Relaxed structures: Ga3AlPAs3

Films of Ga3AlPAs3 with (11-20) faces were cut to different thicknesses. Each has the bulk's composition, and bare surfaces. Indices refer to the conventional cell of the ordered crystal (P3m1). The in-plane lattice was held at the bulk's, and all atoms relaxed.

Ga3AlPAs3 (P3m1), relaxed in HSE06:
{"group": "P3m1", "cell": {"a": 3.969, "c": 13.072}, "sites": [["Al", "1b", "1/3", "2/3", 0.4989], ["As", "1b", "1/3", "2/3", 0.3102], ["As", "1b", "1/3", "2/3", 0.8162], ["As", "1c", "2/3", "1/3", 0.5629], ["Ga", "1b", "1/3", "2/3", 0.0052], ["Ga", "1c", "2/3", "1/3", 0.2446], ["Ga", "1c", "2/3", "1/3", 0.7515], ["P", "1c", "2/3", "1/3", 0.0626]]}

Ga3AlPAs3 (P3m1), relaxed in r2SCAN+D4:
{"group": "P3m1", "cell": {"a": 3.943, "c": 13.005}, "sites": [["Al", "1b", "1/3", "2/3", 0.4989], ["As", "1b", "1/3", "2/3", 0.3102], ["As", "1b", "1/3", "2/3", 0.8164], ["As", "1c", "2/3", "1/3", 0.5633], ["Ga", "1b", "1/3", "2/3", 0.005], ["Ga", "1c", "2/3", "1/3", 0.2443], ["Ga", "1c", "2/3", "1/3", 0.7515], ["P", "1c", "2/3", "1/3", 0.0625]]}

The (11-20) surface of Ga3AlPAs3 (P3m1), 4.0 Å film, relaxed in HSE06:
16
Lattice="13.0785 0 0 0 6.8768 0 0 0 14.9765" pbc="T T F"
As 5.603 5.761 6.249
As 2.315 1.07 6.257
As 8.882 1.095 6.255
P 12.127 5.844 6.438
Al 6.666 0.831 7.181
Ga 0.091 0.892 7.171
Ga 3.381 5.982 7.164
Ga 9.954 6.033 7.199
Ga 3.381 2.544 7.813
Ga 9.954 2.594 7.778
Ga 0.091 4.331 7.805
Al 6.666 4.269 7.796
P 12.127 2.406 8.539
As 5.603 2.322 8.728
As 2.315 4.508 8.719
As 8.882 4.534 8.722

The (11-20) surface of Ga3AlPAs3 (P3m1), 4.0 Å film, relaxed in PBEsol:
16
Lattice="13.028 0 0 0 6.8468 0 0 0 14.9765" pbc="T T F"
As 8.847 1.087 6.245
As 5.575 5.741 6.222
As 2.306 1.051 6.25
P 12.079 5.834 6.428
Al 6.639 0.826 7.201
Ga 0.094 0.9 7.184
Ga 3.372 5.943 7.173
Ga 9.917 6.005 7.211
Ga 3.372 2.52 7.804
Ga 9.917 2.582 7.766
Al 6.639 4.249 7.776
Ga 0.094 4.324 7.793
P 12.079 2.41 8.548
As 2.306 4.475 8.726
As 8.847 4.51 8.731
As 5.575 2.318 8.754

The (11-20) surface of Ga3AlPAs3 (P3m1), 4.0 Å film, relaxed in r2SCAN:
16
Lattice="13.0638 0 0 0 6.8589 0 0 0 14.9765" pbc="T T F"
As 2.31 1.067 6.269
As 8.874 1.091 6.268
As 5.592 5.746 6.254
P 12.115 5.832 6.446
Al 6.656 0.829 7.179
Ga 0.093 0.892 7.172
Ga 3.376 5.964 7.16
Ga 9.947 6.015 7.198
Ga 3.376 2.534 7.816
Ga 9.947 2.586 7.779
Ga 0.093 4.322 7.804
Al 6.656 4.259 7.797
P 12.115 2.402 8.53
As 5.592 2.316 8.723
As 2.31 4.496 8.707
As 8.874 4.521 8.708

The (11-20) surface of Ga3AlPAs3 (P3m1), 4.0 Å film, relaxed in r2SCAN+D4:
16
Lattice="13.0033 0 0 0 6.8308 0 0 0 14.9765" pbc="T T F"
As 5.569 5.707 6.24
As 2.303 1.074 6.257
As 8.834 1.1 6.254
P 12.06 5.798 6.432
Al 6.623 0.821 7.172
Ga 0.091 0.888 7.165
Ga 3.36 5.94 7.152
Ga 9.897 5.995 7.191
Ga 3.36 2.525 7.824
Ga 9.897 2.579 7.785
Al 6.623 4.236 7.805
Ga 0.091 4.303 7.811
P 12.06 2.383 8.544
As 5.569 2.292 8.736
As 2.303 4.489 8.72
As 8.834 4.516 8.722

The (11-20) surface of Ga3AlPAs3 (P3m1), 5.9 Å film, relaxed in HSE06:
24
Lattice="13.0785 0 0 0 6.8768 0 0 0 16.953" pbc="T T F"
As 2.373 1.301 6.261
As 9 1.299 6.255
As 5.69 5.576 6.26
P 12.214 5.633 6.397
Ga 3.404 6.075 6.841
Ga 0.1 0.805 6.903
Al 6.716 0.788 6.856
Ga 9.998 6.076 6.862
Ga 3.109 2.188 8.476
Ga 9.732 2.191 8.476
As 5.631 2.289 8.476
P 12.162 2.297 8.476
As 2.329 4.569 8.476
As 8.905 4.564 8.476
Ga 12.883 4.639 8.476
Al 6.389 4.676 8.476
Ga 0.1 0.805 10.05
Al 6.716 0.788 10.097
Ga 3.404 6.075 10.112
Ga 9.998 6.076 10.09
P 12.214 5.633 10.555
As 2.373 1.301 10.692
As 9 1.299 10.698
As 5.69 5.576 10.693

The (11-20) surface of Ga3AlPAs3 (P3m1), 5.9 Å film, relaxed in PBEsol:
24
Lattice="13.028 0 0 0 6.8468 0 0 0 16.953" pbc="T T F"
As 5.663 5.544 6.246
As 2.364 1.3 6.26
As 8.977 1.301 6.251
P 12.172 5.605 6.394
Ga 0.103 0.798 6.925
Al 6.696 0.778 6.876
Ga 3.392 6.052 6.861
Ga 9.966 6.056 6.885
Ga 3.091 2.156 8.476
Ga 9.695 2.165 8.476
As 5.596 2.29 8.476
P 12.11 2.298 8.476
As 2.313 4.537 8.476
As 8.864 4.535 8.476
Ga 12.83 4.634 8.476
Al 6.351 4.679 8.476
Ga 0.103 0.798 10.028
Al 6.696 0.778 10.077
Ga 3.392 6.052 10.092
Ga 9.966 6.056 10.068
P 12.172 5.605 10.559
As 2.364 1.3 10.693
As 8.977 1.301 10.702
As 5.663 5.544 10.706

The (11-20) surface of Ga3AlPAs3 (P3m1), 5.9 Å film, relaxed in r2SCAN:
24
Lattice="13.0638 0 0 0 6.8589 0 0 0 16.953" pbc="T T F"
As 2.368 1.291 6.269
As 8.994 1.292 6.262
As 5.677 5.566 6.264
P 12.2 5.622 6.403
Ga 3.398 6.054 6.845
Ga 0.1 0.805 6.909
Al 6.706 0.794 6.85
Ga 9.99 6.058 6.868
Ga 3.109 2.179 8.476
Ga 9.728 2.187 8.476
As 5.621 2.285 8.476
P 12.149 2.295 8.476
As 8.896 4.55 8.476
As 2.325 4.552 8.476
Ga 12.875 4.629 8.476
Al 6.384 4.663 8.476
Ga 0.1 0.805 10.044
Al 6.706 0.794 10.103
Ga 3.398 6.054 10.108
Ga 9.99 6.058 10.085
P 12.2 5.622 10.55
As 2.368 1.291 10.684
As 8.994 1.292 10.691
As 5.677 5.566 10.689

The (11-20) surface of Ga3AlPAs3 (P3m1), 5.9 Å film, relaxed in r2SCAN+D4:
24
Lattice="13.0033 0 0 0 6.8308 0 0 0 16.953" pbc="T T F"
As 2.36 1.297 6.266
As 8.956 1.298 6.258
As 5.653 5.532 6.26
P 12.147 5.59 6.4
Al 6.674 0.789 6.846
Ga 3.381 6.03 6.841
Ga 0.099 0.802 6.906
Ga 9.942 6.034 6.864
Ga 3.092 2.171 8.476
Ga 9.68 2.179 8.476
As 5.594 2.27 8.476
P 12.092 2.283 8.476
As 2.314 4.537 8.476
As 8.853 4.536 8.476
Al 6.351 4.643 8.476
Ga 12.813 4.608 8.476
Ga 0.099 0.802 10.047
Al 6.674 0.789 10.107
Ga 3.381 6.03 10.112
Ga 9.942 6.034 10.089
P 12.147 5.59 10.553
As 2.36 1.297 10.687
As 8.956 1.298 10.695
As 5.653 5.532 10.693

The (11-20) surface of Ga3AlPAs3 (P3m1), 7.9 Å film, relaxed in HSE06:
32
Lattice="13.0785 0 0 0 6.8768 0 0 0 18.9295" pbc="T T F"
As 2.382 1.26 6.243
As 9.009 1.26 6.227
As 5.694 5.616 6.232
P 12.229 5.678 6.445
Al 6.757 0.769 6.945
Ga 3.434 6.084 6.93
Ga 0.146 0.811 7.018
Ga 10.028 6.096 6.969
Ga 3.17 2.239 8.358
Ga 9.777 2.242 8.355
Al 6.442 4.626 8.351
Ga 12.93 4.603 8.426
As 5.656 2.289 8.487
P 12.179 2.306 8.498
As 2.349 4.568 8.497
As 8.931 4.568 8.498
As 2.349 1.129 10.433
As 8.931 1.129 10.432
As 5.656 5.728 10.443
P 12.179 5.744 10.432
Ga 12.93 1.165 10.503
Al 6.442 1.188 10.578
Ga 3.17 5.677 10.572
Ga 9.777 5.681 10.575
Ga 0.146 4.249 11.911
Ga 3.434 2.646 11.999
Ga 10.028 2.657 11.961
Al 6.757 4.207 11.984
P 12.229 2.239 12.484
As 5.694 2.177 12.698
As 2.382 4.698 12.687
As 9.009 4.698 12.703

The (11-20) surface of Ga3AlPAs3 (P3m1), 7.9 Å film, relaxed in PBEsol:
32
Lattice="13.028 0 0 0 6.8468 0 0 0 18.9295" pbc="T T F"
As 2.373 1.256 6.249
As 8.984 1.262 6.229
As 5.668 5.586 6.217
P 12.186 5.652 6.457
Ga 0.152 0.805 7.047
Al 6.741 0.752 6.975
Ga 3.425 6.062 6.953
Ga 9.996 6.08 7
Al 6.408 4.619 8.348
Ga 3.154 2.216 8.367
Ga 9.739 2.223 8.363
Ga 12.878 4.59 8.441
As 5.626 2.286 8.493
P 12.128 2.305 8.501
As 2.336 4.539 8.499
As 8.892 4.542 8.503
As 2.336 1.116 10.431
As 8.892 1.118 10.427
As 5.626 5.709 10.436
P 12.128 5.728 10.428
Ga 12.878 1.166 10.489
Al 6.408 1.195 10.582
Ga 3.154 5.64 10.563
Ga 9.739 5.647 10.567
Ga 9.996 2.657 11.929
Ga 0.152 4.228 11.882
Ga 3.425 2.638 11.977
Al 6.741 4.176 11.954
P 12.186 2.228 12.472
As 5.668 2.163 12.712
As 2.373 4.68 12.681
As 8.984 4.685 12.701

The (11-20) surface of Ga3AlPAs3 (P3m1), 7.9 Å film, relaxed in r2SCAN:
32
Lattice="13.0638 0 0 0 6.8589 0 0 0 18.9295" pbc="T T F"
As 9.003 1.256 6.24
As 5.68 5.603 6.239
As 2.376 1.253 6.258
P 12.214 5.666 6.458
Al 6.745 0.774 6.934
Ga 3.426 6.063 6.931
Ga 0.145 0.812 7.023
Ga 10.018 6.078 6.974
Ga 3.17 2.231 8.365
Ga 9.771 2.237 8.362
Al 6.437 4.613 8.354
Ga 12.921 4.592 8.433
As 5.649 2.283 8.484
P 12.167 2.302 8.497
As 2.347 4.553 8.494
As 8.922 4.555 8.495
As 2.347 1.124 10.435
As 8.922 1.125 10.434
As 5.649 5.712 10.446
P 12.167 5.732 10.433
Ga 12.921 1.162 10.497
Al 6.437 1.184 10.576
Ga 3.17 5.661 10.564
Ga 9.771 5.666 10.567
Ga 0.145 4.241 11.906
Ga 3.426 2.634 11.998
Ga 10.018 2.649 11.956
Al 6.745 4.204 11.995
P 12.214 2.237 12.471
As 5.68 2.173 12.69
As 2.376 4.682 12.671
As 9.003 4.685 12.69

The (11-20) surface of Ga3AlPAs3 (P3m1), 7.9 Å film, relaxed in r2SCAN+D4:
32
Lattice="13.0033 0 0 0 6.8308 0 0 0 18.9295" pbc="T T F"
As 8.965 1.26 6.236
As 5.656 5.57 6.235
As 2.368 1.257 6.255
P 12.162 5.634 6.456
Al 6.714 0.769 6.933
Ga 3.409 6.04 6.932
Ga 0.144 0.808 7.024
Ga 9.971 6.055 6.975
Ga 3.154 2.223 8.365
Ga 9.724 2.228 8.363
Al 6.403 4.593 8.353
Ga 12.859 4.572 8.434
As 5.622 2.269 8.488
P 12.11 2.291 8.501
As 2.336 4.537 8.499
As 8.879 4.539 8.5
As 2.336 1.122 10.43
As 8.879 1.124 10.43
As 5.622 5.684 10.441
P 12.11 5.706 10.428
Ga 12.859 1.156 10.495
Al 6.403 1.178 10.577
Ga 3.154 5.638 10.565
Ga 9.724 5.644 10.567
Ga 0.144 4.224 11.905
Ga 3.409 2.625 11.997
Ga 9.971 2.639 11.955
Al 6.714 4.185 11.996
P 12.162 2.219 12.474
As 5.656 2.155 12.695
As 2.368 4.673 12.675
As 8.965 4.676 12.693

The (11-20) surface of Ga3AlPAs3 (P3m1), 9.9 Å film, relaxed in HSE06:
40
Lattice="13.0785 0 0 0 6.8768 0 0 0 20.906" pbc="T T F"
As 9.035 1.273 6.24
As 5.712 5.608 6.238
As 2.394 1.276 6.256
P 12.253 5.669 6.462
Al 6.775 0.769 6.915
Ga 3.449 6.093 6.902
Ga 10.049 6.099 6.943
Ga 0.164 0.805 7.023
Ga 3.177 2.238 8.384
Ga 9.796 2.238 8.386
As 5.661 2.301 8.432
As 2.357 4.561 8.448
Al 6.456 4.63 8.37
As 8.939 4.555 8.444
P 12.193 2.314 8.501
Ga 12.945 4.61 8.462
Ga 12.943 1.139 10.453
As 2.357 1.155 10.453
Al 6.483 1.159 10.453
As 8.963 1.154 10.453
Ga 3.199 5.716 10.453
As 5.676 5.711 10.453
Ga 9.799 5.708 10.453
P 12.195 5.718 10.453
P 12.193 2.314 12.405
Ga 12.945 4.61 12.444
Ga 3.177 2.238 12.522
Ga 9.796 2.238 12.52
As 5.661 2.301 12.474
As 2.357 4.561 12.458
Al 6.456 4.63 12.536
As 8.939 4.555 12.462
Ga 0.164 0.805 13.883
Al 6.775 0.769 13.991
Ga 3.449 6.093 14.004
Ga 10.049 6.099 13.963
P 12.253 5.669 14.443
As 2.394 1.276 14.65
As 9.035 1.273 14.666
As 5.712 5.608 14.668

The (11-20) surface of Ga3AlPAs3 (P3m1), 9.9 Å film, relaxed in PBEsol:
40
Lattice="13.028 0 0 0 6.8468 0 0 0 20.906" pbc="T T F"
As 9.012 1.275 6.247
As 5.686 5.576 6.23
As 2.385 1.274 6.265
P 12.212 5.643 6.476
Al 6.76 0.752 6.946
Ga 3.441 6.072 6.93
Ga 10.019 6.083 6.979
Ga 0.172 0.796 7.06
Ga 3.159 2.217 8.394
Ga 9.762 2.219 8.396
As 5.629 2.297 8.434
Al 6.424 4.621 8.373
P 12.144 2.311 8.511
As 2.344 4.534 8.454
As 8.903 4.528 8.451
Ga 12.893 4.597 8.477
As 2.34 1.145 10.453
As 8.929 1.146 10.453
Ga 12.888 1.135 10.453
Al 6.451 1.164 10.453
Ga 3.182 5.687 10.453
As 5.646 5.692 10.453
Ga 9.76 5.68 10.453
P 12.145 5.697 10.453
P 12.144 2.311 12.395
Ga 12.893 4.597 12.429
Ga 3.159 2.217 12.512
Ga 9.762 2.219 12.51
As 5.629 2.297 12.472
As 2.344 4.534 12.452
As 8.903 4.528 12.455
Al 6.424 4.621 12.533
Ga 0.172 0.796 13.846
Ga 10.019 6.083 13.927
Al 6.76 0.752 13.96
Ga 3.441 6.072 13.976
P 12.212 5.643 14.43
As 2.385 1.274 14.641
As 9.012 1.275 14.659
As 5.686 5.576 14.676

The (11-20) surface of Ga3AlPAs3 (P3m1), 9.9 Å film, relaxed in r2SCAN:
40
Lattice="13.0638 0 0 0 6.8589 0 0 0 20.906" pbc="T T F"
As 5.697 5.596 6.245
As 2.387 1.268 6.271
As 9.028 1.268 6.254
P 12.237 5.658 6.475
Al 6.763 0.774 6.907
Ga 3.442 6.073 6.908
Ga 0.163 0.805 7.032
Ga 10.039 6.082 6.953
Ga 3.175 2.231 8.391
Ga 9.79 2.232 8.394
As 5.652 2.295 8.433
As 8.931 4.541 8.448
Al 6.45 4.617 8.373
P 12.18 2.31 8.505
As 2.354 4.547 8.452
Ga 12.935 4.599 8.468
Ga 12.933 1.137 10.453
As 2.355 1.15 10.453
Al 6.476 1.157 10.453
As 8.955 1.15 10.453
Ga 3.198 5.7 10.453
As 5.668 5.696 10.453
Ga 9.793 5.693 10.453
P 12.183 5.704 10.453
P 12.18 2.31 12.401
Ga 12.935 4.599 12.438
Ga 3.175 2.231 12.515
Ga 9.79 2.232 12.512
As 5.652 2.295 12.473
As 2.354 4.547 12.454
As 8.931 4.541 12.458
Al 6.45 4.617 12.533
Ga 0.163 0.805 13.874
Al 6.763 0.774 13.999
Ga 3.442 6.073 13.998
Ga 10.039 6.082 13.953
P 12.237 5.658 14.43
As 2.387 1.268 14.635
As 9.028 1.268 14.652
As 5.697 5.596 14.66

The (11-20) surface of Ga3AlPAs3 (P3m1), 9.9 Å film, relaxed in r2SCAN+D4:
40
Lattice="13.0033 0 0 0 6.8308 0 0 0 20.906" pbc="T T F"
As 5.674 5.564 6.246
As 2.379 1.273 6.273
As 8.992 1.273 6.255
P 12.185 5.626 6.478
Al 6.733 0.77 6.909
Ga 3.425 6.049 6.911
Ga 0.162 0.802 7.037
Ga 9.993 6.058 6.957
Ga 3.159 2.222 8.396
Ga 9.743 2.224 8.399
As 5.625 2.282 8.438
Al 6.417 4.598 8.377
P 12.124 2.299 8.512
As 2.343 4.531 8.459
As 8.888 4.525 8.455
Ga 12.874 4.579 8.475
As 2.342 1.147 10.453
As 8.912 1.147 10.453
Ga 12.872 1.131 10.453
Al 6.444 1.151 10.453
Ga 3.182 5.678 10.453
As 5.641 5.67 10.453
Ga 9.746 5.671 10.453
P 12.126 5.68 10.453
P 12.124 2.299 12.394
As 2.343 4.531 12.447
Ga 12.874 4.579 12.431
Ga 3.159 2.222 12.51
Ga 9.743 2.224 12.507
As 5.625 2.282 12.468
As 8.888 4.525 12.451
Al 6.417 4.598 12.529
Ga 0.162 0.802 13.869
Ga 9.993 6.058 13.949
Al 6.733 0.77 13.997
Ga 3.425 6.049 13.995
P 12.185 5.626 14.428
As 2.379 1.273 14.633
As 8.992 1.273 14.651
As 5.674 5.564 14.66
